Computed properties of YOs3AlSi (P63/mmc)

YOs3AlSi was modelled from YRu3AlSi (P63/mmc; itself made from YRu3Si2 by substitution) by replacing Ru by Os.

VASP relaxed the cell in PBE, with PBE PAW potentials (Al, Si, Y_sv, Os), a 450 eV cutoff, Gaussian smearing of 0.1 eV. That geometry also served for r2SCAN (Quantum ESPRESSO). A copy was also relaxed with the machine-learned potential MACE-MPA-0.

Computing times, on virtual CPUs of a shared server
Method | k-points | One run
PBE (VASP) | 7×7×5 | not given
r2SCAN (Quantum ESPRESSO) | 7×7×5 | 5 min on 8 CPUs
MACE-MPA-0 | n/a | under 1 s on 1 CPU
One run is the wall time to compute the 12-atom cell from scratch, at fixed geometry with those k-points, plus any analysis of its bands, orbitals and charges, which differs between methods.

The density of states is a broadened average over interpolated bands, and can be 20% or more from the value at the Fermi level itself.

The crystal is hexagonal (P63/mmc). Its primitive cell in extended XYZ format, in Å:
12
Lattice="5.4529 0 0 -2.7264 4.7223 0 0 0 7.8229" pbc="T T T"
Al 2.726 1.574 5.867
Al 0 3.148 1.956
Si 0 3.148 5.867
Si 2.726 1.574 1.956
Y 0 0 5.867
Y 0 0 1.956
Os 1.363 2.361 0
Os 2.726 0 0
Os -1.363 2.361 0
Os 1.363 2.361 3.911
Os 2.726 0 3.911
Os -1.363 2.361 3.911

Method | Formation energy (eV/atom) | Volume per atom (Å³) | Bulk modulus (GPa) | Density of states within 0.4 eV of E_F (states/eV per atom)
PBE | −0.331 | 16.79 | n/a | 0.95
MACE-MPA-0 | −0.342 | 16.56 | 198 | n/a
r2SCAN | n/a | n/a | n/a | 0.87

It has no band gap in PBE, and the states at the Fermi level are mainly Os d.

At 0 K, MACE-MPA-0 finds it unstable, with imaginary vibration at the zone centre (down to 54i cm⁻¹).